Orthorhombic In4AlPSb4 from first principles

The starting structure is that of InSb (F-43m), with 1/5 of the In replaced by Al and 1/5 of the Sb replaced by P in one ordered arrangement.

HSE06: hybrid DFT (our DFT code), gave the structure
r2SCAN: meta-GGA DFT (our DFT code), relaxed for itself
r2SCAN+SOC: meta-GGA DFT (our DFT code), at the HSE06 geometry

Computing times, on virtual CPUs of a shared AMD EPYC server
Method | k-points | One run
HSE06 (our DFT code) | 8×8×8 | 80 s on 16 CPUs
HSE06 (VASP) | 4×4×4 | not given
r2SCAN (our DFT code) | 8×8×8 | 2.5 min on 2 CPUs
r2SCAN-L (VASP) | 8×8×8 | not given
r2SCAN+SOC (our DFT code) | 8×8×8 | 2.1 min on 6 CPUs
HISS (our DFT code) | 4×4×4 | 51 s on 4 CPUs
One run is the wall time to compute the 10-atom cell from scratch, at fixed geometry with those k-points, plus any analysis of its bands, orbitals and charges, which differs between methods. Semilocal runs correct the energies, forces and stresses of HSE06 (VASP) for a coarse k-mesh, and a single run's time leaves them out.

The formation energy's elemental references include orthorhombic P.

data_In4AlPSb4
_symmetry_space_group_name_H-M 'Imm2'
_symmetry_Int_Tables_number 44
_cell_length_a 4.456
_cell_length_b 22.531
_cell_length_c 6.303
_cell_angle_alpha 90
_cell_angle_beta 90
_cell_angle_gamma 90
loop_
_atom_site_label
_atom_site_fract_x
_atom_site_fract_y
_atom_site_fract_z
Al1 0 0 0.9666
P1 0 0.5 0.2752
In1 0 0.1985 0.0099
In2 0 0.4121 0.0111
Sb1 0 0.3045 0.2437
Sb2 0 0.0909 0.2394

Method | Band gap (eV) | Formation energy (eV/atom) | Volume per atom (Å³)
HSE06 | 0.38 | −0.238 | 31.64
r2SCAN | 0.14 | −0.255 | 31.76
r2SCAN+SOC | 0.10 | n/a | n/a

In HSE06 the gap is nearly direct; the valence edge is mainly Sb p; the conduction edge is mainly Sb s and In s. The hybrid HISS in our DFT code disagrees on the band gap, giving 0.68 eV. PBEsol in our DFT code disagrees on the formation energy, giving −0.096 eV/atom.

At 0 K, PBEsol in our DFT code finds no imaginary vibration at the zone centre.